Computed properties of RbLi2AsCl6 (R-3)

This crystal was built from RbLi2BiCl6 (R-3) by replacing Bi by As.

Method
We optimised the atoms and lattice with plane-wave PBEsol in VASP, keeping the symmetry. We then ran the hybrid HSE06 (VASP) on the result. For comparison we relaxed it with the machine-learned potential SevenNet-l3i5.

Computing times, on virtual CPUs of a shared Intel Xeon server
Method | k-points | One run
PBEsol (VASP) | 5×5×5 | 3 min on 1 CPU
r2SCAN (VASP) | 5×5×5 | 3.6 min on 2 CPUs
mBEEF (VASP) | 5×5×5 | 3.2 min on 2 CPUs
DD-RSH-CAM (VASP) | 3×3×3 | 3 min on 8 CPUs
HSE06 (VASP) | 3×3×3 | 2.4 min on 8 CPUs
SevenNet-l3i5 | n/a | under 1 s on 1 CPU
One run is the wall time to compute the 10-atom cell from scratch, at fixed geometry with those k-points, plus any analysis of its bands, orbitals and charges, which differs between methods. One run of DD-RSH-CAM (VASP) leaves out the run for its permittivity. Semilocal runs correct the energies, forces and stresses of HSE06 (VASP) for a coarse k-mesh, and a single run's time leaves them out.

The HSE06 k-mesh is coarse, which can put its gap about 0.05 eV off.

Structure
The crystal is trigonal (R-3). Its primitive cell in fractional coordinates:
a, b, c = 6.316, 6.316, 8.574 Å; α, β, γ = 90°, 111.61°, 60°
Li 0.339 0.8305 0.5084
Li 0.661 0.1695 0.4916
Cl 0.5536 0.8869 0.32
Cl 0.4464 0.1131 0.68
Cl 0.8795 0.2336 0.32
Cl 0.1205 0.7664 0.68
Cl 0.2068 0.5596 0.32
Cl 0.7932 0.4404 0.68
Rb 0 0 0
As 0 0.5 0.5

Properties
Property | Method and value
Band gap (eV) | PBEsol gives 3.54, HSE06 gives 4.52
Formation energy (eV/atom) | PBEsol gives −1.457, SevenNet-l3i5 gives −1.431
Volume per atom (Å³) | PBEsol gives 26.80, SevenNet-l3i5 gives 28.55
Bulk modulus (GPa) | PBEsol gives 16, SevenNet-l3i5 gives 14
Harmonic-mean electron mass (m_e) | PBEsol gives 1.032, HSE06 gives 1.076
Harmonic-mean hole mass (m_e) | HSE06 gives 4.08

In PBEsol the gap is nearly direct; the valence edge is mainly Cl p and As s; the conduction edge is mainly As p and Cl p. mBEEF in the program VASP disagrees on the harmonic-mean electron mass, giving 1.623 m_e. The hybrid DD-RSH-CAM in the program VASP disagrees on the band gap, giving 5.89 eV.

Stability
At 0 K, PBEsol finds no imaginary vibration at the zone centre.